Relaxed structures: MgCd4HgTe6

In MgCd4HgTe6, one Te atom in 18 (site 1 of 6) was replaced by P or Cl. All runs used one cell of 36 atoms, in which the atoms and the lattice relaxed.

MgCd4HgTe6 (Cm), relaxed in r2SCAN:
{"group": "Cm", "cell": {"a": 15.346, "b": 4.632, "c": 13.075, "beta": 115.22}, "sites": [["Cd", "2a", 0.0007, 0, 0.5015], ["Cd", "2a", 0.3326, 0, 0.6678], ["Cd", "2a", 0.3338, 0, 0.1655], ["Cd", "2a", 0.4996, 0.5, 0.9988], ["Hg", "2a", 0.1665, 0.5, 0.3332], ["Mg", "2a", 0.1668, 0.5, 0.8325], ["Te", "2a", 0.0023, 0.5, 0.8744], ["Te", "2a", 0.1667, 0, 0.2073], ["Te", "2a", 0.1667, 0, 0.712], ["Te", "2a", 0.3317, 0.5, 0.0386], ["Te", "2a", 0.3333, 0.5, 0.5429], ["Te", "2a", 0.4993, 0, 0.3754]]}

MgCd4HgTe6 (Cm), relaxed in PBEsol:
{"group": "Cm", "cell": {"a": 15.203, "b": 4.589, "c": 12.957, "beta": 115.23}, "sites": [["Cd", "2a", 0.0004, 0, 0.5009], ["Cd", "2a", 0.3329, 0, 0.6675], ["Cd", "2a", 0.3338, 0, 0.1659], ["Cd", "2a", 0.4997, 0.5, 0.9992], ["Hg", "2a", 0.1664, 0.5, 0.3332], ["Mg", "2a", 0.1668, 0.5, 0.8326], ["Te", "2a", 0.0015, 0.5, 0.8747], ["Te", "2a", 0.1667, 0, 0.7105], ["Te", "2a", 0.1668, 0, 0.2074], ["Te", "2a", 0.3324, 0.5, 0.0399], ["Te", "2a", 0.3334, 0.5, 0.5427], ["Te", "2a", 0.4994, 0, 0.3754]]}

MgCd4HgTe6 (Cm), relaxed in r2SCAN+D4:
{"group": "Cm", "cell": {"a": 15.281, "b": 4.613, "c": 13.02, "beta": 115.22}, "sites": [["Cd", "2a", 0.0007, 0, 0.5015], ["Cd", "2a", 0.3326, 0, 0.6679], ["Cd", "2a", 0.3338, 0, 0.1655], ["Cd", "2a", 0.4996, 0.5, 0.9988], ["Hg", "2a", 0.1665, 0.5, 0.3332], ["Mg", "2a", 0.1668, 0.5, 0.8325], ["Te", "2a", 0.0024, 0.5, 0.8744], ["Te", "2a", 0.1667, 0, 0.2073], ["Te", "2a", 0.1667, 0, 0.7121], ["Te", "2a", 0.3316, 0.5, 0.0385], ["Te", "2a", 0.3333, 0.5, 0.543], ["Te", "2a", 0.4992, 0, 0.3755]]}

P substituting for Te (site 1 of 6) in MgCd4HgTe6 (Cm), 1 in 18, relaxed in r2SCAN:
36
Lattice="-7.6186 -6.876 0.0214 -7.6186 6.876 0.0214 5.5739 0 -11.8224" pbc="T T T"
Cd -2.045 -2.292 -11.779
Cd -2.045 2.292 -11.779
Te 2.811 0 -11.356
Te -4.838 -2.258 -11.301
Te -4.838 2.258 -11.301
Cd -5.497 -4.581 -9.823
Cd -5.497 4.581 -9.823
Cd -5.351 0 -9.6
Te -0.674 -2.222 -9.308
Te -8.226 0 -9.328
Te -0.674 2.222 -9.308
Hg -1.361 -4.575 -7.881
Hg -1.361 4.575 -7.881
Hg -1.827 0 -7.808
Te -4.143 -4.542 -7.342
P -4.234 0 -7.344
Te -4.143 4.542 -7.342
Cd -4.756 -2.071 -6
Cd -4.756 2.071 -6
Cd 2.77 0 -5.912
Te -0.03 0 -5.49
Te -7.558 -2.296 -5.398
Te -7.558 2.296 -5.398
Cd -0.681 -2.268 -3.942
Cd -8.307 0 -3.927
Cd -0.681 2.268 -3.942
Te -3.469 -2.29 -3.439
Te -11.091 0 -3.386
Te -3.469 2.29 -3.439
Mg -4.125 0 -1.985
Mg -11.742 -2.302 -1.945
Mg -11.742 2.302 -1.945
Te -6.875 -4.575 -1.465
Te -6.881 0 -1.465
Te -6.875 4.575 -1.465
Cd -15.206 0 0.038

P substituting for Te (site 1 of 6) in MgCd4HgTe6 (Cm), 1 in 18, relaxed in PBEsol:
36
Lattice="-7.5426 -6.811 0.0226 -7.5426 6.811 0.0226 5.5203 0 -11.7181" pbc="T T T"
Cd -2.026 -2.27 -11.668
Cd -9.533 0 -11.672
Cd -2.026 2.27 -11.668
Te -4.788 -2.234 -11.183
Te 2.787 0 -11.241
Te -4.788 2.234 -11.183
Cd -5.443 -4.538 -9.73
Cd -5.443 4.538 -9.73
Cd -5.3 0 -9.507
Te -0.667 -2.201 -9.222
Te -8.139 0 -9.242
Te -0.667 2.201 -9.222
Hg -1.349 -4.534 -7.809
Hg -1.349 4.534 -7.809
Hg -1.776 0 -7.741
Te -4.103 -4.498 -7.275
P -4.176 0 -7.28
Te -4.103 4.498 -7.275
Cd -4.712 -2.051 -5.956
Cd -4.712 2.051 -5.956
Cd 2.742 0 -5.868
Te -7.478 -2.275 -5.35
Te -0.027 0 -5.442
Te -7.478 2.275 -5.35
Cd -0.669 -2.249 -3.908
Cd -8.217 0 -3.894
Cd -0.669 2.249 -3.908
Te -3.431 -2.269 -3.431
Te -10.974 0 -3.372
Te -3.431 2.269 -3.431
Mg -4.083 0 -1.967
Mg -11.623 -2.282 -1.925
Mg -11.623 2.282 -1.925
Te -6.821 -4.53 -1.446
Te -6.828 0 -1.446
Te -6.821 4.53 -1.446

P substituting for Te (site 1 of 6) in MgCd4HgTe6 (Cm), 1 in 18, relaxed in r2SCAN+D4:
36
Lattice="-7.5857 -6.8446 0.0226 -7.5857 6.8446 0.0226 5.5516 0 -11.7768" pbc="T T T"
Cd -2.035 -2.282 -11.731
Cd -2.035 2.282 -11.731
Te -4.817 -2.247 -11.256
Te 2.8 0 -11.313
Te -4.817 2.247 -11.256
Cd -5.47 -4.56 -9.783
Cd -5.47 4.56 -9.783
Cd -5.328 0 -9.563
Te -0.669 -2.208 -9.27
Te -8.188 0 -9.291
Te -0.669 2.208 -9.27
Hg -1.353 -4.553 -7.85
Hg -1.353 4.553 -7.85
Hg -1.817 0 -7.777
Te -4.123 -4.521 -7.312
P -4.218 0 -7.314
Te -4.123 4.521 -7.312
Cd -4.735 -2.063 -5.973
Cd -4.735 2.063 -5.973
Cd 2.761 0 -5.89
Te -0.028 0 -5.473
Te -7.524 -2.287 -5.375
Te -7.524 2.287 -5.375
Cd -0.678 -2.256 -3.926
Cd -8.271 0 -3.911
Cd -0.678 2.256 -3.926
Te -3.455 -2.28 -3.425
Te -11.044 0 -3.37
Te -3.455 2.28 -3.425
Mg -4.107 0 -1.976
Mg -11.69 -2.292 -1.936
Mg -11.69 2.292 -1.936
Te -6.843 -4.553 -1.459
Te -6.85 0 -1.459
Te -6.843 4.553 -1.459
Cd -15.139 0 0.039

Cl substituting for Te (site 1 of 6) in MgCd4HgTe6 (Cm), 1 in 18, relaxed in r2SCAN:
36
Lattice="-7.7093 -7.0019 0.0163 -7.7093 7.0019 0.0163 5.6317 0 -11.8197" pbc="T T T"
Te -4.837 -2.316 -11.317
Te 2.863 0 -11.342
Te -4.837 2.316 -11.317
Cd 2.132 -2.345 -9.888
Cd -5.606 0 -9.857
Cd 2.132 2.345 -9.888
Te -0.67 -2.422 -9.393
Te -0.67 2.422 -9.393
Te -8.368 0 -9.322
Hg -0.8 0 -8.027
Hg -1.465 -4.703 -7.892
Hg -1.465 4.703 -7.892
Te -4.267 -4.641 -7.341
Cl -4.565 0 -7.279
Te -4.267 4.641 -7.341
Cd 2.774 0 -5.861
Cd -4.98 -2.341 -5.846
Cd -4.98 2.341 -5.846
Te -7.753 -2.295 -5.379
Te -7.753 2.295 -5.379
Te -0.028 0 -5.322
Cd -8.405 -4.622 -3.905
Cd -8.44 0 -3.867
Cd -8.405 4.622 -3.905
Te -3.508 -2.319 -3.413
Te -11.234 0 -3.35
Te -3.508 2.319 -3.413
Mg -4.156 0 -1.96
Mg -11.894 -2.343 -1.942
Mg -11.894 2.343 -1.942
Te -6.946 -4.672 -1.47
Te -6.919 0 -1.474
Te -6.946 4.672 -1.47
Cd -7.674 -2.325 -0.045
Cd -15.377 0 0.017
Cd -7.674 2.325 -0.045

Cl substituting for Te (site 1 of 6) in MgCd4HgTe6 (Cm), 1 in 18, relaxed in PBEsol:
36
Lattice="-7.6359 -6.9274 0.0054 -7.6359 6.9274 0.0054 5.5617 0 -11.7207" pbc="T T T"
Te -4.822 -2.286 -11.222
Te 2.81 0 -11.243
Te -4.822 2.286 -11.222
Cd 2.097 -2.32 -9.805
Cd -5.579 0 -9.76
Cd 2.097 2.32 -9.805
Te -0.683 -2.393 -9.325
Te -8.327 0 -9.259
Te -0.683 2.393 -9.325
Hg -0.752 0 -7.951
Hg -1.444 -4.645 -7.809
Hg -1.444 4.645 -7.809
Te -4.225 -4.592 -7.305
Te -4.225 4.592 -7.305
Cl -4.537 0 -7.241
Cd -4.926 -2.307 -5.829
Cd -12.505 0 -5.815
Cd -4.926 2.307 -5.829
Te -7.678 -2.273 -5.349
Te -0.008 0 -5.277
Te -7.678 2.273 -5.349
Cd -8.324 -4.574 -3.884
Cd -8.363 0 -3.852
Cd -8.324 4.574 -3.884
Te -3.473 -2.294 -3.416
Te -11.129 0 -3.356
Te -3.473 2.294 -3.416
Mg -4.124 0 -1.954
Mg -4.152 -4.604 -1.949
Mg -4.152 4.604 -1.949
Te -6.905 -4.62 -1.46
Te -6.878 0 -1.472
Te -6.905 4.62 -1.46
Cd -7.621 -2.297 -0.049
Cd -15.246 0 0
Cd -7.621 2.297 -0.049
